Relaxed structures: ZnSnPAs

One point defect at a time was put into ZnSnPAs: Zn-on-P antisite; Zn-on-Sn antisite; O interstitial. The perfect cell has 28 atoms. Its lattice was held, and the atoms relaxed.

A neutral Zn-on-P antisite in ZnSnPAs (R3m), 28-atom cell, relaxed in PBE (VASP):
{"group": "R3", "cell": {"a": 10.949, "c": 20.07}, "sites": [["As", "3a", 0, 0, 0.7934], ["As", "9b", 0.0467, 0.241, 0.4582], ["As", "9b", 0.1411, 0.7149, 0.7982], ["P", "9b", 0.0419, 0.2309, 0.9768], ["P", "9b", 0.1411, 0.7058, 0.3088], ["Sn", "3a", 0, 0, 0.9223], ["Sn", "9b", 0.0422, 0.2364, 0.5892], ["Sn", "9b", 0.1415, 0.7164, 0.9294], ["Zn", "3a", 0, 0, 0.3104], ["Zn", "3a", 0, 0, 0.4506], ["Zn", "9b", 0.046, 0.2316, 0.0994], ["Zn", "9b", 0.142, 0.7118, 0.4311]]}

A neutral Zn-on-Sn antisite in ZnSnPAs (R3m), 28-atom cell, relaxed in PBE (VASP):
{"group": "R3", "cell": {"a": 10.949, "c": 20.07}, "sites": [["As", "3a", 0, 0, 0.091], ["As", "9b", 0.0496, 0.2397, 0.7482], ["As", "9b", 0.1436, 0.7147, 0.0808], ["P", "3a", 0, 0, 0.5961], ["P", "9b", 0.0455, 0.2279, 0.2611], ["P", "9b", 0.142, 0.7138, 0.5967], ["Sn", "9b", 0.0482, 0.2429, 0.8784], ["Sn", "9b", 0.1442, 0.7202, 0.2111], ["Zn", "3a", 0, 0, 0.2131], ["Zn", "3a", 0, 0, 0.7185], ["Zn", "9b", 0.0483, 0.2404, 0.3819], ["Zn", "9b", 0.1474, 0.7115, 0.719]]}

A neutral O interstitial in ZnSnPAs (R3m), 28-atom cell, relaxed in PBE (VASP):
29
Lattice="-4.1384 4.7787 6.6899 2.0692 5.9733 -6.6899 -6.2077 -1.1947 -6.6899" pbc="T T T"
P -6.232 5.985 -9.072
P -2.008 5.959 -9.077
P -4.141 2.655 -8.862
Zn -6.206 5.967 -6.584
Zn -2.038 5.975 -6.604
Zn -8.259 9.532 -6.63
Zn -4.145 2.489 -6.425
As -6.185 1.17 -6.1
As 0.011 4.77 -6.065
As -6.212 8.341 -6.059
As -4.124 4.853 -5.99
Sn -8.279 4.225 -3.661
Sn -6.164 1.063 -3.508
Sn -2.04 1.159 -3.521
Sn 0.006 4.828 -3.465
Sn -2.143 8.237 -3.501
Sn -6.199 8.385 -3.459
Sn -4.15 4.727 -3.426
P -6.171 3.397 -2.412
P -2.041 3.539 -2.421
O -8.276 5.873 -2.447
P -4.18 7.106 -2.348
Zn -2.054 3.531 0.021
Zn -6.232 3.549 0.067
Zn -4.175 7.162 0.121
As -2.08 5.941 0.514
As -4.14 2.382 0.596
As -6.241 5.949 0.583
P -4.194 4.609 4.268
